Relaxed structures: MgZnSSe

In MgZnSSe, every Mg atom was replaced by Cd or Pb. Each began in the structure of MgZnSSe, and the atoms and the lattice relaxed within its symmetry.

MgZnSSe (P63mc), relaxed in r2SCAN (our DFT code):
{"group": "P6_3mc", "cell": {"a": 4.017, "c": 13.035}, "sites": [["Mg", "2a", 0, 0, 0.4929], ["S", "2b", "1/3", "2/3", 0.435], ["Se", "2a", 0, 0, 0.1916], ["Zn", "2b", "1/3", "2/3", 0.2556]]}

MgZnSSe (P63mc), relaxed in LDA (GPAW):
{"group": "P6_3mc", "cell": {"a": 3.952, "c": 12.839}, "sites": [["Mg", "2a", 0, 0, 0.4932], ["S", "2b", "1/3", "2/3", 0.4341], ["Se", "2a", 0, 0, 0.1923], ["Zn", "2b", "1/3", "2/3", 0.2555]]}

CdZnSSe (P63mc), relaxed in r2SCAN (our DFT code):
{"group": "P6_3mc", "cell": {"a": 4.074, "c": 13.379}, "sites": [["Cd", "2a", 0, 0, 0.4971], ["S", "2b", "1/3", "2/3", 0.4285], ["Se", "2a", 0, 0, 0.1949], ["Zn", "2b", "1/3", "2/3", 0.2545]]}

CdZnSSe (P63mc), relaxed in LDA (GPAW):
{"group": "P6_3mc", "cell": {"a": 3.988, "c": 13.113}, "sites": [["Cd", "2a", 0, 0, 0.4974], ["S", "2b", "1/3", "2/3", 0.4287], ["Se", "2a", 0, 0, 0.1947], ["Zn", "2b", "1/3", "2/3", 0.2543]]}

PbZnSSe (P63mc), unstable to distortion according to a learned potential, relaxed in r2SCAN (our DFT code):
{"group": "P6_3mc", "cell": {"a": 4.054, "c": 15.889}, "sites": [["Pb", "2a", 0, 0, 0.4986], ["S", "2b", "1/3", "2/3", 0.4091], ["Se", "2a", 0, 0, 0.2109], ["Zn", "2b", "1/3", "2/3", 0.2563]]}

PbZnSSe (P63mc), unstable to distortion according to a learned potential, relaxed in LDA (GPAW):
{"group": "P6_3mc", "cell": {"a": 3.966, "c": 15.505}, "sites": [["Pb", "2a", 0, 0, 0.0005], ["S", "2b", "1/3", "2/3", 0.4082], ["Se", "2a", 0, 0, 0.2096], ["Zn", "2b", "1/3", "2/3", 0.2567]]}

CdZnSSe (P63mc), held on the lattice of MgZnSSe, relaxed in r2SCAN (our DFT code):
{"group": "P6_3mc", "cell": {"a": 4.017, "c": 13.035}, "sites": [["Cd", "2a", 0, 0, 0.4969], ["S", "2b", "1/3", "2/3", 0.4291], ["Se", "2a", 0, 0, 0.1956], ["Zn", "2b", "1/3", "2/3", 0.2534]]}

CdZnSSe (P63mc), held on the lattice of MgZnSSe, relaxed in LDA (GPAW):
{"group": "P6_3mc", "cell": {"a": 3.953, "c": 12.84}, "sites": [["Cd", "2a", 0, 0, 0.497], ["S", "2b", "1/3", "2/3", 0.4292], ["Se", "2a", 0, 0, 0.1954], ["Zn", "2b", "1/3", "2/3", 0.2534]]}
